Tetragonal Zr2Zn3 from first principles

The starting structure is a calculated one from the Alexandria database (agm003287964).

How was it computed?
Structure relaxed by r2SCAN in our DFT code. Also run on that structure: the hybrid HSE06 (our DFT code). Relaxed separately: PBEsol (our DFT code) and the machine-learned potential MACE-MPA-0.

Computing times, on virtual CPUs of a shared AMD EPYC server
Method | k-points | One run
r2SCAN (our DFT code) | 5×5×8 | 50 s on 1 CPU
r2SCAN (VASP) | 5×5×8 | not given
PBEsol (our DFT code) | 5×5×8 | 29 s on 1 CPU
r2SCAN+D3(BJ)-ATM (our DFT code) | 5×5×8 | 28 s on 1 CPU
v2-sregTM (VASP) | 5×5×8 | not given
HSE06 (our DFT code) | 5×5×8 | 82 s on 6 CPUs
MACE-MPA-0 | n/a | under 1 s on 1 CPU
One run is the wall time to compute the 10-atom cell from scratch, at fixed geometry with those k-points, plus any analysis of its bands, orbitals and charges, which differs between methods.

HSE06 tends to make a metal's bands too wide and its moments too large, so a GGA is often nearer to measurement. The density of states is a broadened average over interpolated bands, and can be 20% or more from the value at the Fermi level itself.

What does the calculation predict?
Property | r2SCAN | HSE06 | PBEsol | MACE-MPA-0
Formation energy (eV/atom) | −0.326 | n/a | −0.291 | −0.240
Volume per atom (Å³) | 17.77 | n/a | 17.34 | 18.16
Density of states at E_F (states/eV per atom) | 0.32 | 0.24 | 0.39 | n/a
Highest phonon at Γ (cm⁻¹) | n/a | n/a | 252 | 212

It has no band gap in r2SCAN, and the states at the Fermi level are mainly Zr d. It has none in HSE06 either.

What is known of its stability?
At 0 K, PBEsol finds it unstable against strain.

Where are the atoms?
The crystal is tetragonal (P4/mbm). Its primitive cell in fractional coordinates:
a, b, c = 6.516, 6.516, 4.186 Å; α, β, γ = 90°, 90°, 90°
Zn 0 0 0.5
Zn 0.5 0.5 0.5
Zn 0.3664 0.8664 0.5
Zn 0.6336 0.1336 0.5
Zn 0.1336 0.3664 0.5
Zn 0.8664 0.6336 0.5
Zr 0.1707 0.6707 0
Zr 0.8293 0.3293 0
Zr 0.3293 0.1707 0
Zr 0.6707 0.8293 0